Relaxed structures: Pt2GeSi

Hydrostatic pressure was applied to Pt2GeSi. The atoms and the lattice relaxed at each pressure.

Pt2GeSi (P4/mmm), unstable to distortion according to a learned potential, relaxed in PBE (GPAW) (doubtful):
{"group": "P4/mmm", "cell": {"a": 3.002, "c": 7.035}, "sites": [["Ge", "1d", 0.5, 0.5, 0.5], ["Pt", "2g", 0, 0, 0.2043], ["Si", "1c", 0.5, 0.5, 0]]}

Pt2GeSi (P4/mmm), unstable to distortion according to a learned potential, relaxed in r2SCAN (VASP):
{"group": "P4/mmm", "cell": {"a": 2.951, "c": 7.159}, "sites": [["Ge", "1d", 0.5, 0.5, 0.5], ["Pt", "2g", 0, 0, 0.1993], ["Si", "1c", 0.5, 0.5, 0]]}

Pt2GeSi (P4/mmm), at 2 GPa, relaxed in PBE (GPAW) (doubtful):
{"group": "P4/mmm", "cell": {"a": 2.999, "c": 6.94}, "sites": [["Ge", "1d", 0.5, 0.5, 0.5], ["Pt", "2g", 0, 0, 0.2069], ["Si", "1c", 0.5, 0.5, 0]]}

Pt2GeSi (P4/mmm), at 2 GPa, relaxed in r2SCAN (VASP):
{"group": "P4/mmm", "cell": {"a": 2.945, "c": 7.087}, "sites": [["Ge", "1d", 0.5, 0.5, 0.5], ["Pt", "2g", 0, 0, 0.2014], ["Si", "1c", 0.5, 0.5, 0]]}

Pt2GeSi (P4/mmm), at 4 GPa, relaxed in PBE (GPAW) (doubtful):
{"group": "P4/mmm", "cell": {"a": 2.998, "c": 6.841}, "sites": [["Ge", "1d", 0.5, 0.5, 0.5], ["Pt", "2g", 0, 0, 0.2098], ["Si", "1c", 0.5, 0.5, 0]]}

Pt2GeSi (P4/mmm), at 4 GPa, relaxed in r2SCAN (VASP):
{"group": "P4/mmm", "cell": {"a": 2.94, "c": 7.017}, "sites": [["Ge", "1d", 0.5, 0.5, 0.5], ["Pt", "2g", 0, 0, 0.2034], ["Si", "1c", 0.5, 0.5, 0]]}

Pt2GeSi (P4/mmm), at 8 GPa, relaxed in PBE (GPAW) (doubtful):
{"group": "P4/mmm", "cell": {"a": 2.99, "c": 6.703}, "sites": [["Ge", "1d", 0.5, 0.5, 0.5], ["Pt", "2g", 0, 0, 0.2138], ["Si", "1c", 0.5, 0.5, 0]]}

Pt2GeSi (P4/mmm), at 8 GPa, relaxed in r2SCAN (VASP):
{"group": "P4/mmm", "cell": {"a": 2.943, "c": 6.803}, "sites": [["Ge", "1d", 0.5, 0.5, 0.5], ["Pt", "2g", 0, 0, 0.2099], ["Si", "1c", 0.5, 0.5, 0]]}
